W3CP (Cmcm)

This crystal was derived from V3CP (Cmcm) by replacing V by W.

r2SCAN: meta-GGA DFT (VASP), gave the structure
PBEsol: plane-wave DFT (GPAW), relaxed for itself
SevenNet-l3i5: machine-learned potential, relaxed for itself

Computing times, on virtual CPUs of a shared Intel Xeon server
Method | k-points | One run
r2SCAN (VASP) | 12×12×5 | not given
r2SCAN (GPAW) | 12×12×5 | 6.9 min on 8 CPUs
PBEsol (GPAW) | 12×12×5 | 4.1 min on 8 CPUs
r2SCAN-L (VASP) | 12×12×5 | not given
SevenNet-l3i5 | n/a | under 1 s on 1 CPU
One run is the wall time to compute the 10-atom cell from scratch, at fixed geometry with those k-points, plus any analysis of its bands, orbitals and charges, which differs between methods.

A machine-learned potential finds that this structure, once disturbed, distorts and gains at least 71 meV per atom. The formation energy's elemental references include diamond-cubic C and orthorhombic P. The density of states is a broadened average over interpolated bands, and can be 20% or more from the value at the Fermi level itself.

data_W3CP
_symmetry_space_group_name_H-M 'Cmcm'
_symmetry_Int_Tables_number 63
_cell_length_a 3.182
_cell_length_b 10.411
_cell_length_c 7.752
_cell_angle_alpha 90
_cell_angle_beta 90
_cell_angle_gamma 90
loop_
_atom_site_label
_atom_site_fract_x
_atom_site_fract_y
_atom_site_fract_z
C1 0 0 0
P1 0 0.2535 0.25
W1 0 0.0735 0.75
W2 0 0.6343 0.0638

Property | r2SCAN | PBEsol | SevenNet-l3i5
Formation energy (eV/atom) | 0.022 | −0.086 | −0.058
Volume per atom (Å³) | 12.84 | 12.71 | 13.02
Density of states at E_F (states/eV per atom) | 0.52 | 0.57 | n/a

It has no band gap in r2SCAN, and the states at the Fermi level are mainly W d.

At 0 K, SevenNet-l3i5 finds it unstable against strain. In r2SCAN it is unstable against its elements.